Relaxed structures: Ti5In

A uniaxial stress strained Ti5In along [010]. Positive strain is tensile. The atoms and the rest of the lattice relaxed, so that the only stress is the imposed one.

Ti5In (Cmmm), relaxed in r2SCAN (VASP):
{"group": "Cmmm", "cell": {"a": 4.156, "b": 12.537, "c": 4.109}, "sites": [["In", "2c", 0, 0.5, 0.5], ["Ti", "2a", 0, 0, 0], ["Ti", "4i", 0, 0.3282, 0], ["Ti", "4j", 0, 0.1713, 0.5]]}

Ti5In (Cmmm), -0.75% uniaxial strain along [010], relaxed in r2SCAN (VASP):
{"group": "Cmmm", "cell": {"a": 4.168, "b": 12.452, "c": 4.123}, "sites": [["In", "2c", 0, 0.5, 0.5], ["Ti", "2a", 0, 0, 0], ["Ti", "4i", 0, 0.3281, 0], ["Ti", "4j", 0, 0.1709, 0.5]]}

Ti5In (Cmmm), -0.75% uniaxial strain along [010], relaxed in PBEsol (VASP):
{"group": "Cmmm", "cell": {"a": 4.101, "b": 12.389, "c": 4.059}, "sites": [["In", "2c", 0, 0.5, 0.5], ["Ti", "2a", 0, 0, 0], ["Ti", "4i", 0, 0.3284, 0], ["Ti", "4j", 0, 0.1712, 0.5]]}

Ti5In (Cmmm), +0.75% uniaxial strain along [010], relaxed in r2SCAN (VASP):
{"group": "Cmmm", "cell": {"a": 4.142, "b": 12.64, "c": 4.092}, "sites": [["In", "2c", 0, 0.5, 0.5], ["Ti", "2a", 0, 0, 0], ["Ti", "4i", 0, 0.3284, 0], ["Ti", "4j", 0, 0.1717, 0.5]]}

Ti5In (Cmmm), +0.75% uniaxial strain along [010], relaxed in PBEsol (VASP):
{"group": "Cmmm", "cell": {"a": 4.074, "b": 12.576, "c": 4.033}, "sites": [["In", "2c", 0, 0.5, 0.5], ["Ti", "2a", 0, 0, 0], ["Ti", "4i", 0, 0.3287, 0], ["Ti", "4j", 0, 0.1719, 0.5]]}

Ti5In (Cmmm), +1.5% uniaxial strain along [010], relaxed in r2SCAN (VASP):
{"group": "Cmmm", "cell": {"a": 4.13, "b": 12.735, "c": 4.077}, "sites": [["In", "2c", 0, 0.5, 0.5], ["Ti", "2a", 0, 0, 0], ["Ti", "4i", 0, 0.3285, 0], ["Ti", "4j", 0, 0.1722, 0.5]]}

Ti5In (Cmmm), +1.5% uniaxial strain along [010], relaxed in PBEsol (VASP):
{"group": "Cmmm", "cell": {"a": 4.062, "b": 12.669, "c": 4.02}, "sites": [["In", "2c", 0, 0.5, 0.5], ["Ti", "2a", 0, 0, 0], ["Ti", "4i", 0, 0.3288, 0], ["Ti", "4j", 0, 0.1722, 0.5]]}

Ti5In (Cmmm), +1.5% uniaxial strain along [010], other dimensions held, relaxed in r2SCAN (VASP):
{"group": "Cmmm", "cell": {"a": 4.154, "b": 12.735, "c": 4.108}, "sites": [["In", "2c", 0, 0.5, 0.5], ["Ti", "2a", 0, 0, 0], ["Ti", "4i", 0, 0.3283, 0], ["Ti", "4j", 0, 0.1721, 0.5]]}

Ti5In (Cmmm), +1.5% uniaxial strain along [010], other dimensions held, relaxed in PBEsol (VASP):
{"group": "Cmmm", "cell": {"a": 4.087, "b": 12.669, "c": 4.046}, "sites": [["In", "2c", 0, 0.5, 0.5], ["Ti", "2a", 0, 0, 0], ["Ti", "4i", 0, 0.3286, 0], ["Ti", "4j", 0, 0.1722, 0.5]]}
